Relaxed structures: C

Films of C with (111) faces were cut to different thicknesses. Hydrogen caps every broken bond. The in-plane lattice was held at the bulk's, and all atoms relaxed.

The (111) surface of C (Fd-3m), 4.1 Å film, hydrogen-capped, relaxed in PBEsol (Quantum ESPRESSO):
6
Lattice="2.5129 0 0 -1.2564 2.1762 0 0 0 17.8069" pbc="T T F"
H 0 0 6.525
C 0 0 7.643
C 0 1.451 8.127
C 0 1.451 9.68
C 1.256 0.725 10.164
H 1.256 0.725 11.281

The (111) surface of C (Fd-3m), 16.4 Å film, hydrogen-capped, relaxed in PBEsol (Quantum ESPRESSO):
18
Lattice="2.5129 0 0 -1.2564 2.1762 0 0 0 30.1278" pbc="T T F"
H 0 0 6.527
C 0 0 7.645
C 0 1.451 8.129
C 0 1.451 9.676
C 1.256 0.725 10.188
C 1.256 0.725 11.728
C 0 0 12.241
C 0 0 13.781
C 0 1.451 14.294
C 0 1.451 15.834
C 1.256 0.725 16.347
C 1.256 0.725 17.886
C 0 0 18.4
C 0 0 19.94
C 0 1.451 20.452
C 0 1.451 21.998
C 1.256 0.725 22.483
H 1.256 0.725 23.601
